Sr2Co3O3S2 (Pbam)

Sr2Co3O3S2 was built from Sr2Fe3O3S2 (Pbam) by replacing Fe by Co.

VASP relaxed the cell in PBEsol, with PBE PAW potentials (O, S, Co, Sr_sv), a 520 eV cutoff, Gaussian smearing of 0.1 eV. A copy was also relaxed with the machine-learned potential PET-OMat-S.

Computing times, on virtual CPUs of a shared AMD EPYC server
Method | k-points | One run
PBEsol (VASP) | 5×3×9 | 5.4 min on 16 CPUs
r2SCAN (VASP) | 5×3×9 | 19 min on 16 CPUs
PET-OMat-S | n/a | 1.8 s on 1 CPU
One run is the wall time to compute the 20-atom cell from scratch, at fixed geometry with those k-points, plus any analysis of its bands, orbitals and charges, which differs between methods.

The formation energy's elemental references include the S8 molecule. Bulk Sr2Co3O3S2 was computed with parallel spins. At its relaxed geometry under PBEsol, one antiparallel start ends about 20 meV per magnetic atom lower, so the moment, gap and stability given are not the ground state's.

Formation energy (eV/atom): PBEsol gives −1.373
Spin moment per atom (μB): PBEsol gives 0.59
Volume per atom (Å³): PBEsol gives 13.49, PET-OMat-S gives 15.03
Bulk modulus (GPa): PET-OMat-S gives 79

It has no band gap in PBEsol, and the states at the Fermi level are mainly Co d. GAM in the program VASP disagrees on the spin moment per atom, giving 0.81 μB. r2SCAN in the program VASP disagrees on the spin moment per atom, giving 0.79 μB. The hybrid HSE06 in the program VASP has no result, as it failed a test of convergence. PBEsol+DMFT in the program w2dynamics has no result, as its self-consistent loop didn't settle.

The measured lattice constant c is 3.99006 Å at 300 K (Lai and Valldor, 2017), while PBEsol gives 3.811 Å. The measured lattice constant a is 7.50285 Å at 300 K (Lai and Valldor, 2017), while PBEsol gives 7.159 Å. The measured lattice constant b is 9.79549 Å at 300 K (Lai and Valldor, 2017), while PBEsol gives 9.891 Å. The measured volume per atom is 14.66 Å³ at 300 K (Lai and Valldor, 2017), while PBEsol gives 13.49 Å³.

At 0 K, PET-OMat-S finds no imaginary vibration in a supercell of 40 atoms.

data_Sr2Co3O3S2
_symmetry_space_group_name_H-M 'Pbam'
_symmetry_Int_Tables_number 55
_cell_length_a 7.159
_cell_length_b 9.891
_cell_length_c 3.811
_cell_angle_alpha 90
_cell_angle_beta 90
_cell_angle_gamma 90
loop_
_atom_site_label
_atom_site_fract_x
_atom_site_fract_y
_atom_site_fract_z
O1 0 0.5 0.5
O2 0.2461 0.0949 0
S1 0.4196 0.3536 0.5
Co1 0 0 0
Co2 0.2325 0.0686 0.5
Sr1 0.0916 0.3426 0